Relaxed structures: La2Ni2O7

In La2Ni2O7, every Ni atom was replaced by Pd or Pt. Each began in the structure of La2Ni2O7, and the atoms and the lattice relaxed within its symmetry.

La2Ni2O7 (Fd-3m), relaxed in r2SCAN+rVV10:
{"group": "Fd-3m", "origin": 2, "cell": {"a": 10.183}, "sites": [["La", "16c", 0, 0, 0], ["Ni", "16d", 0, 0, 0.5], ["O", "8a", 0.125, 0.125, 0.125], ["O", "48f", 0.0717, 0.375, 0.875]]}

La2Pd2O7 (Fd-3m), relaxed in PBEsol:
{"group": "Fd-3m", "origin": 2, "cell": {"a": 10.444}, "sites": [["La", "16c", 0, 0, 0], ["O", "8a", 0.125, 0.125, 0.125], ["O", "48f", 0.081, 0.375, 0.875], ["Pd", "16d", 0, 0, 0.5]]}

La2Pd2O7 (Fd-3m), relaxed in r2SCAN:
{"group": "Fd-3m", "origin": 2, "cell": {"a": 10.509}, "sites": [["La", "16c", 0, 0, 0], ["O", "8a", 0.125, 0.125, 0.125], ["O", "48f", 0.08, 0.375, 0.875], ["Pd", "16d", 0, 0, 0.5]]}

La2Pd2O7 (Fd-3m), relaxed in r2SCAN+rVV10:
{"group": "Fd-3m", "origin": 2, "cell": {"a": 10.478}, "sites": [["La", "16c", 0, 0, 0], ["O", "8a", 0.125, 0.125, 0.125], ["O", "48f", 0.08, 0.375, 0.875], ["Pd", "16d", 0, 0, 0.5]]}

La2Pt2O7 (Fd-3m), relaxed in HSE06:
{"group": "Fd-3m", "origin": 2, "cell": {"a": 10.488}, "sites": [["La", "16c", 0, 0, 0], ["O", "8a", 0.125, 0.125, 0.125], ["O", "48f", 0.0803, 0.375, 0.875], ["Pt", "16d", 0, 0, 0.5]]}

La2Pt2O7 (Fd-3m), relaxed in r2SCAN:
{"group": "Fd-3m", "origin": 2, "cell": {"a": 10.541}, "sites": [["La", "16c", 0, 0, 0], ["O", "8a", 0.125, 0.125, 0.125], ["O", "48f", 0.0812, 0.375, 0.875], ["Pt", "16d", 0, 0, 0.5]]}

La2Pt2O7 (Fd-3m), relaxed in r2SCAN+rVV10:
{"group": "Fd-3m", "origin": 2, "cell": {"a": 10.51}, "sites": [["La", "16c", 0, 0, 0], ["O", "8a", 0.125, 0.125, 0.125], ["O", "48f", 0.0813, 0.375, 0.875], ["Pt", "16d", 0, 0, 0.5]]}

La2Pd2O7 (Fd-3m), held on the lattice of La2Ni2O7, relaxed in HSE06:
{"group": "Fd-3m", "origin": 2, "cell": {"a": 10.164}, "sites": [["La", "16c", 0, 0, 0], ["O", "8a", 0.125, 0.125, 0.125], ["O", "48f", 0.0796, 0.375, 0.875], ["Pd", "16d", 0, 0, 0.5]]}

La2Pd2O7 (Fd-3m), held on the lattice of La2Ni2O7, relaxed in PBEsol:
{"group": "Fd-3m", "origin": 2, "cell": {"a": 10.164}, "sites": [["La", "16c", 0, 0, 0], ["O", "8a", 0.125, 0.125, 0.125], ["O", "48f", 0.0814, 0.375, 0.875], ["Pd", "16d", 0, 0, 0.5]]}

La2Pd2O7 (Fd-3m), held on the lattice of La2Ni2O7, relaxed in r2SCAN:
{"group": "Fd-3m", "origin": 2, "cell": {"a": 10.213}, "sites": [["La", "16c", 0, 0, 0], ["O", "8a", 0.125, 0.125, 0.125], ["O", "48f", 0.0805, 0.375, 0.875], ["Pd", "16d", 0, 0, 0.5]]}

La2Pd2O7 (Fd-3m), held on the lattice of La2Ni2O7, relaxed in r2SCAN+rVV10:
{"group": "Fd-3m", "origin": 2, "cell": {"a": 10.183}, "sites": [["La", "16c", 0, 0, 0], ["O", "8a", 0.125, 0.125, 0.125], ["O", "48f", 0.0805, 0.375, 0.875], ["Pd", "16d", 0, 0, 0.5]]}
